Orthorhombic Ag6GaSb from first principles

The starting structure is that of Ag3Sn (Pmmn), with Sn replaced by equal parts of Ga and Sb in one ordered arrangement.

Method
PBEsol: plane-wave DFT (VASP), gave the structure
PET-OMAD-S: machine-learned potential, relaxed for itself

Computing times, on virtual CPUs of a shared server
Method | k-points | One run
PBEsol (VASP) | 7×6×7 | not given
r2SCAN (GPAW) | 7×6×7 | 4.2 min on 8 CPUs
PET-OMAD-S | n/a | under 1 s on 1 CPU
One run is the wall time to compute the 8-atom cell from scratch, at fixed geometry with those k-points, plus any analysis of its bands, orbitals and charges, which differs between methods.

The density of states is a broadened average over interpolated bands, and can be 20% or more from the value at the Fermi level itself. The k-mesh alone can make changes of about 3% in the density of states, so its trend here is hardly resolved.

Structure
Orthorhombic, Pmm2 (No. 25), with a = 4.717 Å, b = 5.858 Å, c = 5.077 Å
Ga 1a (0, 0, 0.327)
Ag 1c (1/2, 0, 0.659), 1b (0, 1/2, 0.327), 2g (0, 0.243, 0.841), 2h (1/2, 0.241, 0.167)
Sb 1d (1/2, 1/2, 0.670)

Properties
Property | PBEsol | PET-OMAD-S
Formation energy (eV/atom) | −0.008 | 0.005
Volume per atom (Å³) | 17.53 | 17.52
Bulk modulus (GPa) | n/a | 93
Density of states at E_F (states/eV per atom) | 0.26 | n/a

It has no band gap in PBEsol.

Stability
At 0 K, PET-OMAD-S finds no imaginary vibration in a supercell of 64 atoms.